Relaxed structures: MoSTe

Biaxial strain was applied to a sheet of MoSTe in its plane. Positive strain is tensile. Only the atoms relaxed in the strained cells.

A sheet of MoSTe, -1.5% biaxial strain in its plane, relaxed in PBEsol (GPAW):
3
Lattice="3.2603 0 0 -1.6302 2.8235 0 0 0 16.3871" pbc="T T F"
S 0 1.882 6.491
Mo 1.63 0.941 7.98
Te 0 1.882 9.896

A sheet of MoSTe, +1.5% biaxial strain in its plane, relaxed in PBEsol (GPAW):
3
Lattice="3.3596 0 0 -1.6798 2.9095 0 0 0 16.3871" pbc="T T F"
S 0 1.94 6.528
Mo 1.68 0.97 7.983
Te 0 1.94 9.857

A sheet of MoSTe, +3% biaxial strain in its plane, relaxed in PBEsol (GPAW):
3
Lattice="3.4093 0 0 -1.7046 2.9525 0 0 0 16.3871" pbc="T T F"
S 0 1.968 6.545
Mo 1.705 0.984 7.984
Te 0 1.968 9.838
